Computed properties of MgCdSi2As4 (Ama2)

This crystal was modelled from ZnSiAs2 (I-42d) by replacing 50% of the Zn by Cd in an ordered pattern, then replacing Zn by Mg, then rearranging the Si and Cd atoms into a pattern of space group Ama2.

Method
Structure relaxed by r2SCAN in the program VASP. Relaxed separately: PBEsol (VASP) and the machine-learned potential PET-MAD-S 1.6.

Computing times, on virtual CPUs of a shared AMD EPYC server
Method | k-points | One run
r2SCAN (VASP) | 5×5×4 | not given
r2SCAN (GPAW) | 5×5×4 | 18 min on 8 CPUs
PBEsol (VASP) | 5×5×4 | not given
PET-MAD-S 1.6 | n/a | under 1 s on 1 CPU
One run is the wall time to compute the 16-atom cell from scratch, at fixed geometry with those k-points, plus any analysis of its bands, orbitals and charges, which differs between methods.

The density of states is a broadened average over interpolated bands, and can be 20% or more from the value at the Fermi level itself.

Properties
Property | r2SCAN | PBEsol | PET-MAD-S 1.6
Formation energy (eV/atom) | −0.202 | −0.090 | −0.211
Volume per atom (Å³) | 24.12 | 23.98 | 24.23
Bulk modulus (GPa) | n/a | n/a | 58
Density of states within 0.4 eV of E_F (states/eV per atom) | 0.15 | 0.19 | n/a

It has no band gap in r2SCAN, and the states at the Fermi level are mainly As p.

Stability
At 0 K, PET-MAD-S 1.6 finds no imaginary vibration in a supercell of 64 atoms. In r2SCAN another ordering, of space group I-4, lies 114 meV/atom lower.

Structure
The crystal is orthorhombic (Ama2). Its primitive cell in POSCAR format:
MgCdSi2As4
1.0
-2.9413 2.9414 5.6055
-2.9413 2.9414 -5.6055
-5.8513 -5.8512 0
Si Cd Mg As
4 2 2 8
Direct
0.0077 0.4923 0.75
0.4761 0.4754 0
0.0246 0.0239 0.5
0.0077 0.4923 0.25
0.4984 0.0016 0.25
0.4984 0.0016 0.75
0.0005 0.0052 0
0.4948 0.4995 0.5
0.3626 0.6119 0.7679
0.8881 0.1374 0.2679
0.3752 0.1389 0
0.8995 0.6456 0.5
0.3626 0.6119 0.2321
0.8881 0.1374 0.7321
0.8544 0.6005 0
0.3611 0.1248 0.5